Relaxed structures: InGaP2

In InGaP2, a fraction x of the P atoms was replaced by As. Every composition used one cell of 8 atoms with 4 of these sites, and the atoms and the lattice relaxed.

InGaP2 (I-42d), relaxed in HSE06 (our DFT code):
{"group": "I-42d", "cell": {"a": 5.693, "c": 11.297}, "sites": [["Ga", "4b", 0, 0, 0.5], ["In", "4a", 0, 0, 0], ["P", "8d", 0.2243, 0.75, 0.625]]}

InGaP2 (I-42d), relaxed in r2SCAN+D3(BJ) (our DFT code):
{"group": "I-42d", "cell": {"a": 5.666, "c": 11.227}, "sites": [["Ga", "4b", 0, 0, 0.5], ["In", "4a", 0, 0, 0], ["P", "8d", 0.2228, 0.75, 0.625]]}

InGaP2 (I-42d), relaxed in SCAN+rVV10 (VASP):
{"group": "I-42d", "cell": {"a": 5.663, "c": 11.246}, "sites": [["Ga", "4b", 0, 0, 0.5], ["In", "4a", 0, 0, 0], ["P", "8d", 0.2236, 0.75, 0.625]]}

In2Ga2AsP3 (C2), relaxed in HSE06 (our DFT code):
{"group": "C2", "cell": {"a": 12.746, "b": 5.744, "c": 5.745, "beta": 116.58}, "sites": [["As", "2b", 0, 0.8488, 0.5], ["Ga", "4c", 0.1275, 0.6197, 0.8839], ["In", "4c", 0.1266, 0.131, 0.3719], ["P", "2a", 0, 0.4003, 0], ["P", "4c", 0.25, 0.8748, 0.2248]]}

In2Ga2AsP3 (C2), relaxed in PBEsol (our DFT code):
{"group": "C2", "cell": {"a": 12.69, "b": 5.72, "c": 5.721, "beta": 116.58}, "sites": [["As", "2b", 0, 0.8478, 0.5], ["Ga", "4c", 0.1276, 0.6196, 0.8844], ["In", "4c", 0.1267, 0.1311, 0.3719], ["P", "2a", 0, 0.4011, 0], ["P", "4c", 0.25, 0.8748, 0.224]]}

In2Ga2AsP3 (C2), relaxed in r2SCAN (our DFT code):
{"group": "C2", "cell": {"a": 12.728, "b": 5.741, "c": 5.743, "beta": 116.6}, "sites": [["As", "2b", 0, 0.8476, 0.5], ["Ga", "4c", 0.1275, 0.6198, 0.8839], ["In", "4c", 0.1266, 0.1309, 0.3719], ["P", "2a", 0, 0.4016, 0], ["P", "4c", 0.25, 0.8747, 0.2234]]}

In2Ga2AsP3 (C2), relaxed in LDA (GPAW):
{"group": "C2", "cell": {"a": 12.624, "b": 5.68, "c": 5.681, "beta": 116.58}, "sites": [["As", "2b", 0, 0.8508, 0.5], ["Ga", "4c", 0.1273, 0.6199, 0.8832], ["In", "4c", 0.1268, 0.1309, 0.3719], ["P", "2a", 0, 0.3981, 0], ["P", "4c", 0.25, 0.8748, 0.2269]]}

In2Ga2AsP3 (C2), relaxed in r2SCAN+D3(BJ) (our DFT code):
{"group": "C2", "cell": {"a": 12.668, "b": 5.715, "c": 5.717, "beta": 116.6}, "sites": [["As", "2b", 0, 0.8474, 0.5], ["Ga", "4c", 0.1275, 0.6198, 0.8839], ["In", "4c", 0.1266, 0.1309, 0.3719], ["P", "2a", 0, 0.4017, 0], ["P", "4c", 0.25, 0.8747, 0.2233]]}

In2Ga2AsP3 (C2), relaxed in SCAN+rVV10 (VASP):
{"group": "C2", "cell": {"a": 12.698, "b": 5.721, "c": 5.716, "beta": 116.61}, "sites": [["As", "2a", 0, 0.598, 0], ["Ga", "4c", 0.1271, 0.3695, 0.3846], ["In", "4c", 0.1274, 0.881, 0.8749], ["P", "2b", 0, 0.1491, 0.5], ["P", "4c", 0.2497, 0.6259, 0.7234]]}

InGaAsP (Cc), relaxed in HSE06 (our DFT code):
{"group": "Cc", "cell": {"a": 8.2, "b": 8.2, "c": 7.045, "beta": 125.29}, "sites": [["As", "4a", 0.0129, 0.1376, 0.75], ["Ga", "4a", 0.3804, 0.1185, 0], ["In", "4a", 0.369, 0.3701, 0.5], ["P", "4a", 0.4878, 0.1125, 0.75]]}

InGaAsP (Cc), relaxed in PBEsol (our DFT code):
{"group": "Cc", "cell": {"a": 8.167, "b": 8.166, "c": 7.014, "beta": 125.29}, "sites": [["As", "4a", 0.0133, 0.1381, 0.7501], ["Ga", "4a", 0.3805, 0.1182, 0.9999], ["In", "4a", 0.3688, 0.3701, 0.5001], ["P", "4a", 0.4874, 0.1122, 0.75]]}

InGaAsP (Cc), relaxed in r2SCAN (our DFT code):
{"group": "Cc", "cell": {"a": 8.195, "b": 8.195, "c": 7.034, "beta": 125.31}, "sites": [["As", "4a", 0.0135, 0.1382, 0.75], ["Ga", "4a", 0.3803, 0.1185, 0], ["In", "4a", 0.369, 0.3702, 0.5], ["P", "4a", 0.4871, 0.1118, 0.75]]}

InGaAsP (Cc), relaxed in LDA (GPAW):
{"group": "Cc", "cell": {"a": 8.104, "b": 8.104, "c": 6.973, "beta": 125.3}, "sites": [["As", "4a", 0.012, 0.1367, 0.75], ["Ga", "4a", 0.3801, 0.119, 0], ["In", "4a", 0.3691, 0.37, 0.5], ["P", "4a", 0.4888, 0.1135, 0.75]]}

InGaAsP (Cc), relaxed in r2SCAN+D3(BJ) (our DFT code):
{"group": "Cc", "cell": {"a": 8.157, "b": 8.157, "c": 7.001, "beta": 125.32}, "sites": [["As", "4a", 0.0136, 0.1383, 0.7501], ["Ga", "4a", 0.3803, 0.1185, 0.9999], ["In", "4a", 0.369, 0.3702, 0.5], ["P", "4a", 0.4871, 0.1118, 0.75]]}

InGaAsP (Cc), relaxed in SCAN+rVV10 (VASP):
{"group": "Cc", "cell": {"a": 8.159, "b": 8.154, "c": 7.009, "beta": 125.31}, "sites": [["As", "4a", 0.0135, 0.137, 0.7498], ["Ga", "4a", 0.3813, 0.1185, 0.002], ["In", "4a", 0.368, 0.3697, 0.4978], ["P", "4a", 0.4871, 0.1127, 0.7504]]}

In2Ga2As3P (C2), relaxed in HSE06 (our DFT code):
{"group": "C2", "cell": {"a": 12.986, "b": 5.851, "c": 5.85, "beta": 116.57}, "sites": [["As", "2a", 0, 0.6001, 0], ["As", "4c", 0.25, 0.6247, 0.725], ["Ga", "4c", 0.1225, 0.3695, 0.379], ["In", "4c", 0.1233, 0.8811, 0.8683], ["P", "2b", 0, 0.1491, 0.5]]}

In2Ga2As3P (C2), relaxed in LDA (GPAW):
{"group": "C2", "cell": {"a": 12.845, "b": 5.78, "c": 5.779, "beta": 116.57}, "sites": [["As", "2a", 0, 0.6017, 0], ["As", "4c", 0.25, 0.6247, 0.7266], ["Ga", "4c", 0.1227, 0.3698, 0.3788], ["In", "4c", 0.1232, 0.881, 0.8681], ["P", "2b", 0, 0.1474, 0.5]]}

In2Ga2As3P (C2), relaxed in r2SCAN+D3(BJ) (our DFT code):
{"group": "C2", "cell": {"a": 12.9, "b": 5.819, "c": 5.818, "beta": 116.59}, "sites": [["As", "2a", 0, 0.5987, 0], ["As", "4c", 0.25, 0.6247, 0.7236], ["Ga", "4c", 0.1225, 0.3696, 0.3791], ["In", "4c", 0.1233, 0.8811, 0.8684], ["P", "2b", 0, 0.1505, 0.5]]}

In2Ga2As3P (C2), relaxed in SCAN+rVV10 (VASP):
{"group": "C2", "cell": {"a": 12.927, "b": 5.819, "c": 5.819, "beta": 116.57}, "sites": [["As", "2a", 0, 0.5992, 0], ["As", "4c", 0.2498, 0.1251, 0.2751], ["Ga", "4c", 0.1223, 0.3697, 0.3798], ["In", "4c", 0.1228, 0.8808, 0.868], ["P", "2b", 0, 0.1496, 0.5]]}

InGaAs2 (I-42d), relaxed in LDA (GPAW):
{"group": "I-42d", "cell": {"a": 5.831, "c": 11.592}, "sites": [["As", "8d", 0.2271, 0.75, 0.625], ["Ga", "4b", 0, 0, 0.5], ["In", "4a", 0, 0, 0]]}

InGaAs2 (I-42d), relaxed in r2SCAN+D3(BJ) (our DFT code):
{"group": "I-42d", "cell": {"a": 5.871, "c": 11.645}, "sites": [["As", "8d", 0.2243, 0.75, 0.625], ["Ga", "4b", 0, 0, 0.5], ["In", "4a", 0, 0, 0]]}
